Relaxed structures: HfVO4

One point defect at a time was put into HfVO4: Hf-on-V antisite; N interstitial. The perfect cell has 24 atoms. Its lattice was held, and the atoms relaxed.

A neutral Hf-on-V antisite in HfVO4 (Cmmm), 24-atom cell, spin-polarized, relaxed in PBEsol (VASP):
{"group": "Immm", "cell": {"a": 6.527, "b": 6.59, "c": 12.32}, "sites": [["Hf", "2a", 0, 0, 0], ["Hf", "4j", 0, 0.5, 0.1254], ["Hf", "4j", 0, 0.5, 0.373], ["O", "4e", 0.1946, 0.5, 0.5], ["O", "4f", 0.2055, 0.5, 0], ["O", "8l", 0, 0.1846, 0.3755], ["O", "8l", 0, 0.1911, 0.1339], ["O", "8m", 0.2093, 0.5, 0.25], ["V", "2c", 0, 0, 0.5], ["V", "4i", 0, 0, 0.2556]]}

A neutral N interstitial in HfVO4 (Cmmm), 24-atom cell, spin-polarized, relaxed in PBEsol (VASP):
25
Lattice="0 6.5271 0 -6.5899 0 0 3.295 -3.2635 6.1601" pbc="T T T"
O -0.033 4.629 0.031
O -3.075 5.127 0.049
V -3.21 3.188 0.074
N -5.091 0.123 0.902
Hf -3.014 0.012 1.539
O -0.933 0.01 1.536
Hf 0.029 3.213 1.521
O -4.474 3.261 1.551
O -2.026 3.261 1.56
O -5.081 -0.141 2.218
O -3.088 1.401 3.013
O -3.028 -1.343 3.124
O -0.018 1.869 3.053
V -3.254 3.362 3.064
O -0.099 4.565 3.133
V -0.065 -0.12 3.294
O 2.06 3.221 4.396
O 1.221 0.049 4.625
Hf -3.312 0.168 4.606
Hf 0.013 3.114 4.631
O -2.046 3.227 4.599
O -1.219 0.055 4.762
V -3.247 -3.178 6.049
O 3.176 -1.273 6.042
O 0.277 -1.9 6.09
